Crystal record: EuPr4ZnTl2 (I4/mcm)

The starting structure is that of Pr5Tl3 (I4/mcm), with the Pr on one of its sites replaced by Eu, and the Tl on one of its sites replaced by Zn.

Method
VASP relaxed the atoms and the lattice in PBE+U, with PBE PAW potentials (Zn, Pr_3, Eu, Tl_d), a 520 eV cutoff, Gaussian smearing of 0.1 eV, U = 6 eV on Eu f and 5×5×5 k-points along the computed cell's own vectors. The spins are collinear and spin–orbit coupling is left out, so no moment has an orbital part. An atom's moment is the part within a sphere round it, so the atoms' moments needn't add up to the cell's. In a test, a search of spin orders like the one below ended with antiparallel spins for three in four known antiferromagnets, and with parallel ones for seven in eight ferromagnets.

Computing times, on virtual CPUs of a shared server
Method | k-points | Work | Runs | Total CPU time
PBE+U (VASP) | 5×5×5 | 1 cell of 16 atoms, relaxed | 6 | 20 h
A total includes any relaxation, mostly from another method's geometry, and further runs for band edges, spin states, other properties or references, whose cells and meshes can differ.

A machine-learned potential finds that the relaxed structure, once disturbed, distorts and gains about 6 meV per atom or more. The 4f electrons of Pr are frozen in the core, as in Pr³⁺, so no computed moment includes theirs. By Hund's rules the free ion has 3.2 μB, from spin and orbit together, and a crystal's field can lower that. The PBE+U formation energy is against the pure elements, each relaxed by the same method, and has no fitted corrections. In a test on known compounds, such values lay typically 0.05 eV per atom from measured enthalpies, and over 0.18 in one case of ten. It doesn't show whether the crystal is stable against other compounds.

Structure
The crystal is tetragonal (I4/mcm). Its 16-atom cell in JSON:
{"lattice_angstrom": [[-6.3507, 6.3507, 3.106], [6.3507, -6.3507, 3.106], [6.3507, 6.3507, -3.106]], "species": ["Zn", "Zn", "Pr", "Pr", "Pr", "Pr", "Pr", "Pr", "Pr", "Pr", "Eu", "Eu", "Tl", "Tl", "Tl", "Tl"], "fractional": [[0.75, 0.75, 0.0], [0.25, 0.25, 0.0], [0.7115, 0.5781, 0.2896], [0.2885, 0.4219, 0.7104], [0.5781, 0.2885, 0.8665], [0.2115, 0.9219, 0.1335], [0.9219, 0.7885, 0.7104], [0.7885, 0.0781, 0.8665], [0.4219, 0.7115, 0.1335], [0.0781, 0.2115, 0.2896], [0.75, 0.25, 0.5], [0.25, 0.75, 0.5], [0.8348, 0.3348, 0.1696], [0.3348, 0.1652, 0.5], [0.6652, 0.8348, 0.5], [0.1652, 0.6652, 0.8304]]}

Spin moments in μB, without the 4f electrons of Pr, in the same order of atoms:
PBE+U: 0.00 0.00 0.07 0.07 0.07 0.07 0.07 0.07 0.07 0.07 6.90 6.90 0.02 0.02 0.02 0.02

Results
Net spin moment of the 16-atom cell, without the 4f electrons of Pr: PBE+U gives 16.86 μB
Formation energy: PBE+U gives −0.228 eV/atom
Volume: PBE+U gives 31.32 Å³ per atom

In PBE+U the state given has parallel spins, and no gap or one of under 0.1 eV. Its spins started with sizes of 7 μB on Eu. The crystal was first relaxed from a start with parallel spins, and one other pattern of signs was then tried at that geometry. The first state is the one given. The other had antiparallel spins that cancel, and lay 81 meV per atom of Eu above it. An order that wasn't tried may lie lower. The relaxation kept the symmetry of the atoms and their starting spins. Any distortions of under 0.02 Å were then averaged out.